Crystal record: TaNb6VC4 (P3m1)

This crystal was modelled from TaNb6MoC4 (P3m1; itself made from Nb2C by substitution) by replacing Mo by V.

Our DFT code relaxed the cell in r2SCAN, with our DFT code's soft PAW datasets, plane waves to 500 eV, Gaussian smearing of 0.1 eV. A copy was also relaxed with the hybrid HSE06 (our DFT code), PBEsol (our DFT code) and the machine-learned potential PET-OMAD-S.

Computing times, on virtual CPUs of a shared AMD EPYC server
Method | k-points | One run
r2SCAN (our DFT code) | 12×12×2 | 69 s on 1 CPU
r2SCAN (VASP) | 12×12×2 | not given
PBEsol (our DFT code) | 12×12×2 | 41 s on 1 CPU
r2SCAN+SOC (our DFT code) | 12×12×2 | 83 s on 2 CPUs
HSE06 (our DFT code) | 11×11×2 | 61 s on 6 CPUs
PET-OMAD-S | n/a | under 1 s on 1 CPU
One run is the wall time to compute the 12-atom cell from scratch, at fixed geometry with those k-points, plus any analysis of its bands, orbitals and charges, which differs between methods.

The formation energy's elemental references include diamond-cubic C.

Property | r2SCAN | HSE06 | PBEsol | PET-OMAD-S
Formation energy (eV/atom) | −0.606 | −0.655 | −0.541 | −0.536
Volume per atom (Å³) | 13.69 | 13.47 | 13.41 | 13.40
Bulk modulus (GPa) | n/a | n/a | n/a | 195

It has no band gap in r2SCAN. It has none in HSE06 either.

At 0 K, PET-OMAD-S finds no imaginary vibration in a supercell of 48 atoms.

The crystal is trigonal (P3m1). Its primitive cell in extended XYZ format, in Å:
12
Lattice="3.1056 0 0 -1.5528 2.6896 0 0 0 19.666" pbc="T T T"
C 0 1.793 0.03
C 0 1.793 5.049
C 0 1.793 9.672
C 0 1.793 14.687
Nb 0 0 3.781
Nb 1.553 0.897 1.286
Nb 0 0 13.43
Nb 1.553 0.897 10.94
Nb 0 0 18.44
Nb 1.553 0.897 15.944
V 0 0 8.615
Ta 1.553 0.897 6.288

Ta has 3 C at 2.18 Å; Nb has 3 C at 2.19 to 2.20 Å; V has 3 C at 2.08 Å.